Relaxed structures: Ge3Si

In Ge3Si, every Si atom was replaced by C or Sn. Each began in the structure of Ge3Si, and the atoms and the lattice relaxed within its symmetry.

Ge3Sn (P3m1), relaxed in PBE (GPAW):
{"group": "P3m1", "cell": {"a": 4.219, "c": 6.974}, "sites": [["Ge", "1a", 0, 0, 0.05], ["Ge", "1c", "2/3", "1/3", 0.577], ["Ge", "1c", "2/3", "1/3", 0.9367], ["Sn", "1a", 0, 0, 0.4362]]}
